Relaxed structures: OsRuAs4

A uniaxial stress strained OsRuAs4 along [001]. Positive strain is tensile. Indices refer to the conventional cell of the ordered crystal (P2/m). The atoms and the rest of the lattice relaxed, so that the only stress is the imposed one.

OsRuAs4 (P2/m), -1.5% uniaxial strain along [001], relaxed in PBE (GPAW):
{"group": "P2/m", "cell": {"a": 5.507, "b": 3.031, "c": 6.152, "beta": 90.05}, "sites": [["As", "2m", 0.1716, 0, 0.6345], ["As", "2n", 0.3278, 0.5, 0.1333], ["Os", "1h", 0.5, 0.5, 0.5], ["Ru", "1a", 0, 0, 0]]}

OsRuAs4 (P2/m), -0.75% uniaxial strain along [001], relaxed in PBE (GPAW):
{"group": "P2/m", "cell": {"a": 5.492, "b": 3.031, "c": 6.199, "beta": 90.06}, "sites": [["As", "2m", 0.1711, 0, 0.635], ["As", "2n", 0.3283, 0.5, 0.1339], ["Os", "1h", 0.5, 0.5, 0.5], ["Ru", "1a", 0, 0, 0]]}

OsRuAs4 (P2/m), +0.75% uniaxial strain along [001], relaxed in PBE (GPAW):
{"group": "P2/m", "cell": {"a": 5.465, "b": 3.029, "c": 6.293, "beta": 90.08}, "sites": [["As", "2m", 0.1702, 0, 0.6357], ["As", "2n", 0.3292, 0.5, 0.135], ["Os", "1h", 0.5, 0.5, 0.5], ["Ru", "1a", 0, 0, 0]]}

OsRuAs4 (P2/m), +1.5% uniaxial strain along [001], relaxed in PBE (GPAW):
{"group": "P2/m", "cell": {"a": 5.453, "b": 3.028, "c": 6.34, "beta": 90.09}, "sites": [["As", "2m", 0.1698, 0, 0.6359], ["As", "2n", 0.3297, 0.5, 0.1355], ["Os", "1h", 0.5, 0.5, 0.5], ["Ru", "1a", 0, 0, 0]]}

OsRuAs4 (P2/m), +1.5% uniaxial strain along [001], other dimensions held, relaxed in PBE (GPAW):
{"group": "P2/m", "cell": {"a": 5.478, "b": 3.03, "c": 6.34, "beta": 90.07}, "sites": [["As", "2m", 0.1702, 0, 0.6357], ["As", "2n", 0.3293, 0.5, 0.1354], ["Os", "1h", 0.5, 0.5, 0.5], ["Ru", "1a", 0, 0, 0]]}
